Relaxed structures: Sr2RuNbO6

Biaxial strain was applied to Sr2RuNbO6 in the (001) plane. Positive strain is tensile. Indices refer to the conventional cell of the ordered crystal (C2/m). The atoms and the rest of the lattice relaxed, so that the only stress is the imposed one.

Sr2RuNbO6 (C2/m), -1.6% biaxial strain in the (001) plane, spin-polarized, relaxed in PBEsol (VASP):
{"group": "C2/m", "cell": {"a": 9.526, "b": 5.49, "c": 5.659, "beta": 124.67}, "sites": [["Nb", "2c", 0, 0, 0.5], ["O", "4i", 0.2497, 0, 0.7008], ["O", "8j", 0.0232, 0.2492, 0.7706], ["Ru", "2b", 0, 0.5, 0], ["Sr", "4i", 0.2459, 0, 0.243]]}

Sr2RuNbO6 (C2/m), -0.8% biaxial strain in the (001) plane, spin-polarized, relaxed in PBEsol (VASP):
{"group": "C2/m", "cell": {"a": 9.604, "b": 5.534, "c": 5.638, "beta": 125.05}, "sites": [["Nb", "2c", 0, 0, 0.5], ["O", "4i", 0.2492, 0, 0.7038], ["O", "8j", 0.0223, 0.2491, 0.7702], ["Ru", "2b", 0, 0.5, 0], ["Sr", "4i", 0.2476, 0, 0.2452]]}

Sr2RuNbO6 (C2/m), +0.8% biaxial strain in the (001) plane, spin-polarized, relaxed in PBEsol (VASP):
{"group": "C2/m", "cell": {"a": 9.628, "b": 5.623, "c": 5.598, "beta": 124.73}, "sites": [["Nb", "2c", 0, 0, 0.5], ["O", "4i", 0.2482, 0, 0.7861], ["O", "8j", 0.0205, 0.2488, 0.2718], ["Ru", "2b", 0, 0.5, 0], ["Sr", "4i", 0.2491, 0.5, 0.748]]}

Sr2RuNbO6 (C2/m), +1.6% biaxial strain in the (001) plane, spin-polarized, relaxed in PBEsol (VASP):
{"group": "C2/m", "cell": {"a": 9.57, "b": 5.668, "c": 5.58, "beta": 123.98}, "sites": [["Nb", "2c", 0, 0, 0.5], ["O", "4i", 0.2478, 0, 0.782], ["O", "8j", 0.0196, 0.2486, 0.2705], ["Ru", "2b", 0, 0.5, 0], ["Sr", "4i", 0.2475, 0.5, 0.747]]}

Sr2RuNbO6 (C2/m), +1.6% biaxial strain in the (001) plane, other dimensions held, spin-polarized, relaxed in PBEsol (VASP):
{"group": "C2/m", "cell": {"a": 9.702, "b": 5.668, "c": 5.648, "beta": 124.76}, "sites": [["Nb", "2c", 0, 0, 0.5], ["O", "4i", 0.2479, 0, 0.7824], ["O", "8j", 0.0186, 0.2485, 0.2703], ["Ru", "2b", 0, 0.5, 0], ["Sr", "4i", 0.2492, 0.5, 0.7485]]}
